Relaxed structures: VNb3C2N2

In VNb3C2N2, every V atom was replaced by Ru or W. Each began in the structure of VNb3C2N2, and the atoms and the lattice relaxed within its symmetry.

VNb3C2N2 (P3m1), relaxed in vdW-DF3-opt2 (Quantum ESPRESSO):
{"group": "P3m1", "cell": {"a": 2.95, "c": 11.241}, "sites": [["C", "1c", "2/3", "1/3", 0.2502], ["C", "1c", "2/3", "1/3", 0.5142], ["N", "1c", "2/3", "1/3", 0.7443], ["N", "1c", "2/3", "1/3", 0.9933], ["Nb", "1a", 0, 0, 0.125], ["Nb", "1a", 0, 0, 0.3805], ["Nb", "1a", 0, 0, 0.8681], ["V", "1a", 0, 0, 0.6244]]}

VNb3C2N2 (P3m1), relaxed in BEEF-vdW (VASP):
{"group": "P3m1", "cell": {"a": 2.966, "c": 11.29}, "sites": [["C", "1c", "2/3", "1/3", 0.2501], ["C", "1c", "2/3", "1/3", 0.5137], ["N", "1c", "2/3", "1/3", 0.7449], ["N", "1c", "2/3", "1/3", 0.9934], ["Nb", "1a", 0, 0, 0.1256], ["Nb", "1a", 0, 0, 0.3802], ["Nb", "1a", 0, 0, 0.8683], ["V", "1a", 0, 0, 0.6238]]}

VNb3C2N2 (P3m1), relaxed in r2SCAN+rVV10 (VASP):
{"group": "P3m1", "cell": {"a": 2.969, "c": 11.294}, "sites": [["C", "1c", "2/3", "1/3", 0.2505], ["C", "1c", "2/3", "1/3", 0.5155], ["N", "1c", "2/3", "1/3", 0.7432], ["N", "1c", "2/3", "1/3", 0.9931], ["Nb", "1a", 0, 0, 0.1255], ["Nb", "1a", 0, 0, 0.3807], ["Nb", "1a", 0, 0, 0.8677], ["V", "1a", 0, 0, 0.6238]]}

RuNb3C2N2 (P3m1), unstable to distortion according to a learned potential, relaxed in BEEF-vdW (VASP):
{"group": "P3m1", "cell": {"a": 2.988, "c": 11.461}, "sites": [["C", "1c", "2/3", "1/3", 0.2482], ["C", "1c", "2/3", "1/3", 0.5142], ["N", "1c", "2/3", "1/3", 0.7615], ["N", "1c", "2/3", "1/3", 0.9945], ["Nb", "1a", 0, 0, 0.1231], ["Nb", "1a", 0, 0, 0.3727], ["Nb", "1a", 0, 0, 0.8686], ["Ru", "1a", 0, 0, 0.6172]]}

RuNb3C2N2 (P3m1), unstable to distortion according to a learned potential, relaxed in r2SCAN+rVV10 (VASP):
{"group": "P3m1", "cell": {"a": 2.989, "c": 11.43}, "sites": [["C", "1c", "2/3", "1/3", 0.2488], ["C", "1c", "2/3", "1/3", 0.517], ["N", "1c", "2/3", "1/3", 0.7575], ["N", "1c", "2/3", "1/3", 0.9933], ["Nb", "1a", 0, 0, 0.1231], ["Nb", "1a", 0, 0, 0.3739], ["Nb", "1a", 0, 0, 0.8675], ["Ru", "1a", 0, 0, 0.6188]]}

WNb3C2N2 (P3m1), relaxed in PBEsol (our DFT code):
{"group": "P3m1", "cell": {"a": 2.946, "c": 11.423}, "sites": [["C", "1c", "2/3", "1/3", 0.2487], ["C", "1c", "2/3", "1/3", 0.5097], ["N", "1c", "2/3", "1/3", 0.7465], ["N", "1c", "2/3", "1/3", 0.9955], ["Nb", "1a", 0, 0, 0.1255], ["Nb", "1a", 0, 0, 0.3745], ["Nb", "1a", 0, 0, 0.8743], ["W", "1a", 0, 0, 0.6252]]}

WNb3C2N2 (P3m1), relaxed in vdW-DF3-opt2 (Quantum ESPRESSO):
{"group": "P3m1", "cell": {"a": 2.96, "c": 11.484}, "sites": [["C", "1c", "2/3", "1/3", 0.2487], ["C", "1c", "2/3", "1/3", 0.5096], ["N", "1c", "2/3", "1/3", 0.7467], ["N", "1c", "2/3", "1/3", 0.9956], ["Nb", "1a", 0, 0, 0.1257], ["Nb", "1a", 0, 0, 0.3744], ["Nb", "1a", 0, 0, 0.8744], ["W", "1a", 0, 0, 0.625]]}

WNb3C2N2 (P3m1), relaxed in BEEF-vdW (VASP):
{"group": "P3m1", "cell": {"a": 2.974, "c": 11.535}, "sites": [["C", "1c", "2/3", "1/3", 0.2488], ["C", "1c", "2/3", "1/3", 0.5096], ["N", "1c", "2/3", "1/3", 0.7466], ["N", "1c", "2/3", "1/3", 0.9956], ["Nb", "1a", 0, 0, 0.1263], ["Nb", "1a", 0, 0, 0.3743], ["Nb", "1a", 0, 0, 0.8745], ["W", "1a", 0, 0, 0.6245]]}

WNb3C2N2 (P3m1), relaxed in r2SCAN+rVV10 (VASP):
{"group": "P3m1", "cell": {"a": 2.973, "c": 11.535}, "sites": [["C", "1c", "2/3", "1/3", 0.2492], ["C", "1c", "2/3", "1/3", 0.5115], ["N", "1c", "2/3", "1/3", 0.7446], ["N", "1c", "2/3", "1/3", 0.995], ["Nb", "1a", 0, 0, 0.1262], ["Nb", "1a", 0, 0, 0.3749], ["Nb", "1a", 0, 0, 0.8738], ["W", "1a", 0, 0, 0.6248]]}

WNb3C2N2 (P3m1), relaxed in HSE06 (our DFT code):
{"group": "P3m1", "cell": {"a": 2.948, "c": 11.416}, "sites": [["C", "1c", "2/3", "1/3", 0.2486], ["C", "1c", "2/3", "1/3", 0.5101], ["N", "1c", "2/3", "1/3", 0.7463], ["N", "1c", "2/3", "1/3", 0.9955], ["Nb", "1a", 0, 0, 0.1261], ["Nb", "1a", 0, 0, 0.374], ["Nb", "1a", 0, 0, 0.8744], ["W", "1a", 0, 0, 0.625]]}
